Crystal record: CdCoF4 (Cmmm)

CdCoF4 was built from MgCoF4 (Cmmm; itself made from CoF2 by substitution) by replacing Mg by Cd.

Method
PBEsol: plane-wave DFT (GPAW), gave the structure
HSE06: hybrid DFT (VASP), at the PBEsol geometry
PBEsol+U: plane-wave DFT (VASP; U = 3.32 eV on Co d, U = 5 eV on Zn d), relaxed for itself

Computing times, on virtual CPUs of a shared server
Method | k-points | One run
PBEsol (GPAW) | 5×5×8 | 91 s on 2 CPUs
PBEsol+U (VASP) | 5×5×8 | not given
mBJ (VASP) | 5×5×8 | not given
HSE06 (VASP) | 3×3×5 | not given
One run is the wall time to compute the 6-atom cell from scratch, at fixed geometry with those k-points, plus any analysis of its bands, orbitals and charges, which differs between methods.

Bulk CdCoF4 was computed with parallel spins. At its relaxed geometry under PBEsol, the lower of two antiparallel starts ends within 15 meV per magnetic atom, so the true order is left open.

Properties
Band gap (eV): PBEsol gives 0.24, HSE06 gives 3.63, PBEsol+U gives 1.96
Formation energy (eV/atom): PBEsol gives −1.847
Spin moment per atom (μB): PBEsol gives 0.50, HSE06 gives 0.50, PBEsol+U gives 0.50
Volume per atom (Å³): PBEsol gives 13.27, PBEsol+U gives 13.34
Highest TO phonon at Γ (cm⁻¹): PBEsol gives 479

The PBEsol gap is so narrow that the bands may be crossed or inverted. mBJ in the program VASP disagrees on the band gap, giving 4.90 eV.

Stability
At 0 K, PBEsol finds no imaginary vibration at the zone centre, though local-orbital vdW-DF-cx in the program SIESTA finds it unstable, with imaginary vibration at the zone centre (down to 67i cm⁻¹).

Structure
{"space_group": "Cmmm (No. 65)", "abc_angstrom": [6.919, 6.935, 3.318], "angles": [90, 90, 90], "sites": [["F", "4i", 0, 0.3197, 0], ["F", "4h", 0.2131, 0, 0.5], ["Cd", "2a", 0, 0, 0], ["Co", "2c", 0, 0.5, 0.5]]}

Cd has 6 F at 2.22 Å; Co has 6 F at 1.99 to 2.08 Å.